Relaxed structures: Sn2STe

The crystal structure of Sn2STe was changed from Amm2 to R-3m or P4/mmm. The composition was held, and the atoms and the lattice relaxed within each structure's symmetry.

Sn2STe (Amm2), unstable to distortion according to a learned potential, relaxed in r2SCAN+rVV10 (VASP):
{"group": "Amm2", "cell": {"a": 4.34, "b": 4.343, "c": 11.924}, "sites": [["S", "2a", 0, 0, 0.6467], ["Sn", "2a", 0, 0, 0.861], ["Sn", "2b", 0.5, 0, 0.1243], ["Te", "2b", 0.5, 0, 0.368]]}

Sn2STe (Amm2), unstable to distortion according to a learned potential, relaxed in rev-vdW-DF2 (VASP):
{"group": "Amm2", "cell": {"a": 4.376, "b": 4.342, "c": 11.886}, "sites": [["S", "2a", 0, 0, 0.3564], ["Sn", "2a", 0, 0, 0.1393], ["Sn", "2b", 0.5, 0, 0.8764], ["Te", "2b", 0.5, 0, 0.6279]]}

Sn2STe (Amm2), unstable to distortion according to a learned potential, relaxed in LDA (GPAW):
{"group": "Amm2", "cell": {"a": 4.259, "b": 4.246, "c": 11.512}, "sites": [["S", "2a", 0, 0, 0.3568], ["Sn", "2a", 0, 0, 0.1362], ["Sn", "2b", 0.5, 0, 0.8804], ["Te", "2b", 0.5, 0, 0.6266]]}

Sn2STe (Amm2), unstable to distortion according to a learned potential, relaxed in SCAN+rVV10 (VASP):
{"group": "Amm2", "cell": {"a": 4.335, "b": 4.329, "c": 11.922}, "sites": [["S", "2a", 0, 0, 0.3544], ["Sn", "2a", 0, 0, 0.1401], ["Sn", "2b", 0.5, 0, 0.8751], ["Te", "2b", 0.5, 0, 0.6304]]}

Sn2STe (R-3m), relaxed in r2SCAN+rVV10 (VASP):
{"group": "R-3m", "cell": {"a": 4.297, "c": 20.818}, "sites": [["S", "3a", 0, 0, 0], ["Sn", "6c", 0, 0, 0.259], ["Te", "3b", 0, 0, 0.5]]}

Sn2STe (R-3m), relaxed in rev-vdW-DF2 (VASP):
{"group": "R-3m", "cell": {"a": 4.315, "c": 20.976}, "sites": [["S", "3a", 0, 0, 0], ["Sn", "6c", 0, 0, 0.2591], ["Te", "3b", 0, 0, 0.5]]}

Sn2STe (R-3m), relaxed in LDA (GPAW):
{"group": "R-3m", "cell": {"a": 4.222, "c": 20.426}, "sites": [["S", "3a", 0, 0, 0], ["Sn", "6c", 0, 0, 0.2593], ["Te", "3b", 0, 0, 0.5]]}

Sn2STe (R-3m), relaxed in SCAN+rVV10 (VASP):
{"group": "R-3m", "cell": {"a": 4.291, "c": 20.842}, "sites": [["S", "3a", 0, 0, 0], ["Sn", "6c", 0, 0, 0.2586], ["Te", "3b", 0, 0, 0.5]]}

Sn2STe (P4/mmm), unstable to distortion according to a learned potential, relaxed in r2SCAN+rVV10 (VASP):
{"group": "P4/mmm", "cell": {"a": 4.301, "c": 6.118}, "sites": [["S", "1b", 0, 0, 0.5], ["Sn", "1a", 0, 0, 0], ["Sn", "1d", 0.5, 0.5, 0.5], ["Te", "1c", 0.5, 0.5, 0]]}

Sn2STe (P4/mmm), unstable to distortion according to a learned potential, relaxed in rev-vdW-DF2 (VASP):
{"group": "P4/mmm", "cell": {"a": 4.324, "c": 6.153}, "sites": [["S", "1b", 0, 0, 0.5], ["Sn", "1a", 0, 0, 0], ["Sn", "1d", 0.5, 0.5, 0.5], ["Te", "1c", 0.5, 0.5, 0]]}

Sn2STe (P4/mmm), unstable to distortion according to a learned potential, relaxed in LDA (GPAW):
{"group": "P4/mmm", "cell": {"a": 4.223, "c": 6.006}, "sites": [["S", "1b", 0, 0, 0.5], ["Sn", "1a", 0, 0, 0], ["Sn", "1d", 0.5, 0.5, 0.5], ["Te", "1c", 0.5, 0.5, 0]]}

Sn2STe (P4/mmm), unstable to distortion according to a learned potential, relaxed in SCAN+rVV10 (VASP):
{"group": "P4/mmm", "cell": {"a": 4.292, "c": 6.103}, "sites": [["S", "1b", 0, 0, 0.5], ["Sn", "1a", 0, 0, 0], ["Sn", "1d", 0.5, 0.5, 0.5], ["Te", "1c", 0.5, 0.5, 0]]}
